Relaxed structures: RhCo3

Biaxial strain was applied to RhCo3 in the (100) plane. Positive strain is tensile. Indices refer to the conventional cell of the ordered crystal (P21/m). On the hexagonal axes of the simpler crystal in which Co and Rh aren't told apart, (100) is of the type {10-12}. The atoms and the rest of the lattice relaxed, so that the only stress is the imposed one.

RhCo3 (P21/m), -1.5% biaxial strain in the (100) plane, spin-polarized, relaxed in LDA (VASP):
{"group": "P2_1/m", "cell": {"a": 5.811, "b": 2.49, "c": 5.959, "beta": 93.66}, "sites": [["Co", "2e", 0.0872, 0.75, 0.6568], ["Co", "2e", 0.338, 0.25, 0.4258], ["Co", "2e", 0.4131, 0.25, 0.8232], ["Rh", "2e", 0.1748, 0.75, 0.0909]]}

RhCo3 (P21/m), -3% biaxial strain in the (100) plane, spin-polarized, relaxed in LDA (VASP):
{"group": "P2_1/m", "cell": {"a": 5.722, "b": 2.452, "c": 6.051, "beta": 93.45}, "sites": [["Co", "2e", 0.0853, 0.75, 0.6568], ["Co", "2e", 0.3373, 0.25, 0.4255], ["Co", "2e", 0.4107, 0.25, 0.8201], ["Rh", "2e", 0.1763, 0.75, 0.0911]]}

RhCo3 (P21/m), -4.5% biaxial strain in the (100) plane, spin-polarized, relaxed in LDA (VASP):
{"group": "P2_1/m", "cell": {"a": 5.634, "b": 2.414, "c": 6.157, "beta": 93.05}, "sites": [["Co", "2e", 0.0833, 0.75, 0.6558], ["Co", "2e", 0.3373, 0.25, 0.4246], ["Co", "2e", 0.4073, 0.25, 0.8165], ["Rh", "2e", 0.1779, 0.75, 0.0916]]}

RhCo3 (P21/m), -4.5% biaxial strain in the (100) plane, other dimensions held, spin-polarized, relaxed in LDA (VASP):
{"group": "P2_1/m", "cell": {"a": 5.634, "b": 2.414, "c": 5.874, "beta": 93.57}, "sites": [["Co", "2e", 0.0866, 0.75, 0.657], ["Co", "2e", 0.3378, 0.25, 0.4262], ["Co", "2e", 0.412, 0.25, 0.8227], ["Rh", "2e", 0.1758, 0.75, 0.0918]]}
